Relaxed structures: TaPt

Films of TaPt with (001) faces were cut to different thicknesses. Each has the bulk's composition, and bare surfaces. Indices refer to the conventional cell of the ordered crystal (Pmma). On the hexagonal axes of the simpler crystal in which Ta and Pt aren't told apart, (001) is of the type {10-10}. The in-plane lattice was held at the bulk's, and all atoms relaxed.

TaPt (Pmma), relaxed in r2SCAN+SOC:
{"group": "Pmma", "cell": {"a": 4.646, "b": 2.782, "c": 4.998}, "sites": [["Pt", "2f", 0.25, 0.5, 0.323], ["Ta", "2e", 0.25, 0, 0.8186]]}

The (001) surface of TaPt (Pmma), 5.0 Å film, relaxed in r2SCAN:
4
Lattice="4.6483 0 0 0 2.7829 0 0 0 16.1746" pbc="T T F"
Ta 3.486 0 6.666
Pt 1.162 1.391 7.162
Pt 3.486 1.391 9.013
Ta 1.162 0 9.508

The (001) surface of TaPt (Pmma), 5.0 Å film, relaxed in PBEsol:
4
Lattice="4.618 0 0 0 2.7737 0 0 0 16.1746" pbc="T T F"
Ta 3.463 0 6.666
Pt 1.154 1.387 7.169
Pt 3.463 1.387 9.006
Ta 1.154 0 9.509

The (001) surface of TaPt (Pmma), 5.0 Å film, relaxed in r2SCAN+SOC:
4
Lattice="4.6464 0 0 0 2.7814 0 0 0 16.1746" pbc="T T F"
Ta 3.485 0 6.669
Pt 1.162 1.391 7.162
Pt 3.485 1.391 9.013
Ta 1.162 0 9.506

The (001) surface of TaPt (Pmma), 9.9 Å film, relaxed in r2SCAN:
8
Lattice="4.6483 0 0 0 2.7829 0 0 0 21.1481" pbc="T T F"
Ta 3.486 0 6.623
Pt 1.162 1.391 7.171
Pt 3.486 1.391 8.966
Ta 1.162 0 9.639
Ta 3.486 0 11.509
Pt 1.162 1.391 12.182
Pt 3.486 1.391 13.977
Ta 1.162 0 14.525

The (001) surface of TaPt (Pmma), 9.9 Å film, relaxed in PBEsol:
8
Lattice="4.618 0 0 0 2.7737 0 0 0 21.1481" pbc="T T F"
Ta 3.463 0 6.634
Pt 1.154 1.387 7.195
Pt 3.463 1.387 8.974
Ta 1.154 0 9.651
Ta 3.463 0 11.498
Pt 1.154 1.387 12.174
Pt 3.463 1.387 13.953
Ta 1.154 0 14.515

The (001) surface of TaPt (Pmma), 9.9 Å film, relaxed in r2SCAN+SOC:
8
Lattice="4.6464 0 0 0 2.7814 0 0 0 21.1481" pbc="T T F"
Ta 3.485 0 6.626
Pt 1.162 1.391 7.175
Pt 3.485 1.391 8.966
Ta 1.162 0 9.642
Ta 3.485 0 11.506
Pt 1.162 1.391 12.182
Pt 3.485 1.391 13.973
Ta 1.162 0 14.522

The (001) surface of TaPt (Pmma), 14.9 Å film, relaxed in r2SCAN:
12
Lattice="4.6483 0 0 0 2.7829 0 0 0 26.1216" pbc="T T F"
Ta 3.486 0 6.602
Pt 1.162 1.391 7.154
Pt 3.486 1.391 8.941
Ta 1.162 0 9.637
Ta 3.486 0 11.486
Pt 1.162 1.391 12.165
Pt 3.486 1.391 13.957
Ta 1.162 0 14.635
Ta 3.486 0 16.484
Pt 1.162 1.391 17.181
Pt 3.486 1.391 18.968
Ta 1.162 0 19.519

The (001) surface of TaPt (Pmma), 14.9 Å film, relaxed in PBEsol:
12
Lattice="4.618 0 0 0 2.7737 0 0 0 26.1216" pbc="T T F"
Ta 3.463 0 6.626
Pt 1.154 1.387 7.19
Pt 3.463 1.387 8.961
Ta 1.154 0 9.663
Ta 3.463 0 11.489
Pt 1.154 1.387 12.174
Pt 3.463 1.387 13.947
Ta 1.154 0 14.632
Ta 3.463 0 16.459
Pt 1.154 1.387 17.16
Pt 3.463 1.387 18.931
Ta 1.154 0 19.496

The (001) surface of TaPt (Pmma), 14.9 Å film, relaxed in r2SCAN+SOC:
12
Lattice="4.6464 0 0 0 2.7814 0 0 0 26.1216" pbc="T T F"
Ta 3.485 0 6.609
Pt 1.162 1.391 7.163
Pt 3.485 1.391 8.947
Ta 1.162 0 9.642
Ta 3.485 0 11.486
Pt 1.162 1.391 12.167
Pt 3.485 1.391 13.955
Ta 1.162 0 14.636
Ta 3.485 0 16.48
Pt 1.162 1.391 17.175
Pt 3.485 1.391 18.958
Ta 1.162 0 19.513

The (001) surface of TaPt (Pmma), 19.9 Å film, relaxed in r2SCAN:
16
Lattice="4.6483 0 0 0 2.7829 0 0 0 31.0951" pbc="T T F"
Ta 3.486 0 6.589
Pt 1.162 1.391 7.142
Pt 3.486 1.391 8.93
Ta 1.162 0 9.624
Ta 3.486 0 11.472
Pt 1.162 1.391 12.152
Pt 3.486 1.391 13.935
Ta 1.162 0 14.636
Ta 3.486 0 16.459
Pt 1.162 1.391 17.161
Pt 3.486 1.391 18.943
Ta 1.162 0 19.624
Ta 3.486 0 21.471
Pt 1.162 1.391 22.165
Pt 3.486 1.391 23.953
Ta 1.162 0 24.506

The (001) surface of TaPt (Pmma), 19.9 Å film, relaxed in PBEsol:
16
Lattice="4.618 0 0 0 2.7737 0 0 0 31.0951" pbc="T T F"
Ta 3.463 0 6.626
Pt 1.154 1.387 7.192
Pt 3.463 1.387 8.964
Ta 1.154 0 9.663
Ta 3.463 0 11.488
Pt 1.154 1.387 12.175
Pt 3.463 1.387 13.938
Ta 1.154 0 14.647
Ta 3.463 0 16.448
Pt 1.154 1.387 17.157
Pt 3.463 1.387 18.92
Ta 1.154 0 19.608
Ta 3.463 0 21.433
Pt 1.154 1.387 22.131
Pt 3.463 1.387 23.903
Ta 1.154 0 24.469

The (001) surface of TaPt (Pmma), 19.9 Å film, relaxed in r2SCAN+SOC:
16
Lattice="4.6464 0 0 0 2.7814 0 0 0 31.0951" pbc="T T F"
Ta 3.485 0 6.598
Pt 1.162 1.391 7.153
Pt 3.485 1.391 8.938
Ta 1.162 0 9.631
Ta 3.485 0 11.473
Pt 1.162 1.391 12.157
Pt 3.485 1.391 13.937
Ta 1.162 0 14.637
Ta 3.485 0 16.458
Pt 1.162 1.391 17.158
Pt 3.485 1.391 18.938
Ta 1.162 0 19.622
Ta 3.485 0 21.464
Pt 1.162 1.391 22.157
Pt 3.485 1.391 23.942
Ta 1.162 0 24.497
